Relaxed structures: TiSi

The outermost plane of Si on both faces of a (001) film of TiSi was replaced by Al, Sn or Pt. The film has 16 atoms in its cell. They relaxed, at the in-plane lattice that an earlier step gave it.

A (001) film of TiSi, about 10 Å thick, relaxed in PBE (VASP):
16
Lattice="6.5329 0 0 0 3.6472 0 0 0 21.9686" pbc="T T F"
Si 0.217 0.912 6.386
Ti 2.15 2.735 6.724
Si 6.251 2.735 7.834
Ti 4.371 0.912 7.897
Ti 1.165 0.912 9.062
Si 2.986 2.735 9.055
Ti 5.421 2.735 10.314
Si 3.572 0.912 10.483
Si 0.306 0.912 11.485
Ti 2.154 2.735 11.655
Ti 4.431 0.912 12.907
Si 6.252 2.735 12.914
Ti 1.104 0.912 14.071
Si 2.984 2.735 14.135
Ti 5.417 2.735 15.245
Si 3.483 0.912 15.582

A (001) film of TiSi, about 10 Å thick, with Al for the outermost Si, spin-polarized, relaxed in PBE (VASP):
16
Lattice="6.5329 0 0 0 3.6472 0 0 0 22.1917" pbc="T T F"
Al 0.233 0.912 6.243
Ti 2.222 2.735 6.821
Si 6.255 2.735 7.901
Ti 4.366 0.912 8.049
Ti 1.133 0.912 9.142
Si 2.965 2.735 9.189
Ti 5.401 2.735 10.417
Si 3.556 0.912 10.622
Si 0.289 0.912 11.57
Ti 2.135 2.735 11.775
Ti 4.4 0.912 13.049
Si 6.232 2.735 13.002
Ti 1.099 0.912 14.143
Si 2.989 2.735 14.291
Ti 5.488 2.735 15.371
Al 3.499 0.912 15.949

A (001) film of TiSi, about 10 Å thick, with Sn for the outermost Si, spin-polarized, relaxed in PBE (VASP):
16
Lattice="6.5329 0 0 0 3.6472 0 0 0 22.1917" pbc="T T F"
Sn 0.056 0.912 6
Ti 2.259 2.735 6.86
Ti 4.368 0.912 8.047
Si 6.261 2.735 7.96
Ti 1.178 0.912 9.098
Si 3.004 2.735 9.217
Ti 5.419 2.735 10.424
Si 3.586 0.912 10.643
Si 0.32 0.912 11.549
Ti 2.152 2.735 11.768
Si 6.271 2.735 12.975
Ti 4.445 0.912 13.093
Ti 1.102 0.912 14.145
Si 2.994 2.735 14.232
Ti 5.525 2.735 15.331
Sn 3.322 0.912 16.192

A (001) film of TiSi, about 10 Å thick, with Pt for the outermost Si, spin-polarized, relaxed in PBE (VASP):
16
Lattice="6.5329 0 0 0 3.6472 0 0 0 22.1917" pbc="T T F"
Pt 0.395 0.912 6.503
Ti 2.144 2.735 6.822
Si 6.18 2.735 7.939
Ti 4.37 0.912 8.039
Ti 1.135 0.912 9.153
Si 2.967 2.735 9.175
Ti 5.389 2.735 10.425
Si 3.552 0.912 10.611
Si 0.286 0.912 11.581
Ti 2.122 2.735 11.767
Ti 4.401 0.912 13.039
Si 6.234 2.735 13.016
Ti 1.103 0.912 14.153
Si 2.913 2.735 14.252
Ti 5.411 2.735 15.369
Pt 3.661 0.912 15.688
